Relaxed structures: PbZrO2Se

Hydrostatic pressure was applied to PbZrO2Se. The atoms and the lattice relaxed at each pressure.

PbZrO2Se (started in P4/mmm), at 5 GPa, relaxed in PBE (GPAW):
{"group": "Amm2", "cell": {"a": 5.373, "b": 5.838, "c": 5.838}, "sites": [["O", "4e", 0.5, 0.2499, 0.7716], ["Pb", "2a", 0, 0, 0.021], ["Se", "2a", 0, 0, 0.521], ["Zr", "2b", 0.5, 0, 0.5217]]}

PbZrO2Se (started in P4/mmm), at 20 GPa, relaxed in PBE (GPAW) (doubtful: the cells may differ in a second way, such as a distortion that only some of them made, so their differences needn't come from the stated change):
{"group": "Amm2", "cell": {"a": 5.039, "b": 5.714, "c": 5.698}, "sites": [["O", "4e", 0.5, 0.2322, 0.8123], ["Pb", "2a", 0, 0, 0.969], ["Se", "2a", 0, 0, 0.4671], ["Zr", "2b", 0.5, 0, 0.5464]]}
